Crystal record: InCuPbS3 (Cmcm)

InCuPbS3 was built from YCuSnS3 (Ama2) by replacing Y by In, then replacing Sn by Pb.

VASP relaxed the cell in r2SCAN, with PBE PAW potentials (S, Cu, In_d, Pb_d), a 500 eV cutoff, Gaussian smearing of 0.02 eV. That geometry also served for the hybrid HSE06 (VASP). A copy was also relaxed with PBEsol (VASP).

Computing times, on virtual CPUs of a shared Intel Xeon server
Method | k-points | One run
r2SCAN (VASP) | 3×7×7 | 5.1 min on 16 CPUs
PBEsol (VASP) | 3×7×7 | 7.1 min on 2 CPUs
TPSS (VASP) | 3×7×7 | 14 min on 4 CPUs
mTASK (VASP) | 3×7×7 | 23 min on 6 CPUs
HSE06 (VASP) | 2×4×4 | 16 min on 16 CPUs
One run is the wall time to compute the 12-atom cell from scratch, at fixed geometry with those k-points, plus any analysis of its bands, orbitals and charges, which differs between methods.

A machine-learned potential finds that this structure, once disturbed, distorts and gains at least 7 meV per atom. Spin-orbit coupling is left out of the properties listed below, though the crystal holds Pb. The formation energy's elemental references include the S8 molecule. A review of the runs doubts the band gap from r2SCAN (VASP), PBEsol (SIESTA) and HSE06 (VASP), as the k-points may have missed a band edge, or a crossing of bands.

data_InCuPbS3
_symmetry_space_group_name_H-M 'Cmcm'
_symmetry_Int_Tables_number 63
_cell_length_a 3.855
_cell_length_b 12.617
_cell_length_c 10.356
_cell_angle_alpha 90
_cell_angle_beta 90
_cell_angle_gamma 90
loop_
_atom_site_label
_atom_site_fract_x
_atom_site_fract_y
_atom_site_fract_z
S1 0 0.5663 0.25
S2 0 0.1344 0.552
Cu1 0 0.0607 0.75
In1 0 0.5 0
Pb1 0 0.2345 0.25

In has 6 S at 2.62 to 2.72 Å; Cu has 4 S at 2.25 to 2.51 Å.

Property | r2SCAN | HSE06 | PBEsol
Band gap (eV) | 0.82 | 1.43 | 0.41
Formation energy (eV/atom) | −0.563 | n/a | −0.444
Volume per atom (Å³) | 20.99 | n/a | 20.12
Harmonic-mean electron mass (m_e) | n/a | n/a | 0.289
Harmonic-mean hole mass (m_e) | 1.42 | n/a | 1.32

In r2SCAN the gap is indirect; the valence edge is mainly Cu d and S p. Local-orbital PBEsol in the program SIESTA disagrees on the harmonic-mean hole mass, giving 2.19 m_e.

At 0 K, the machine-learned potential PET-OMat-S finds a vibration that is very soft or unstable.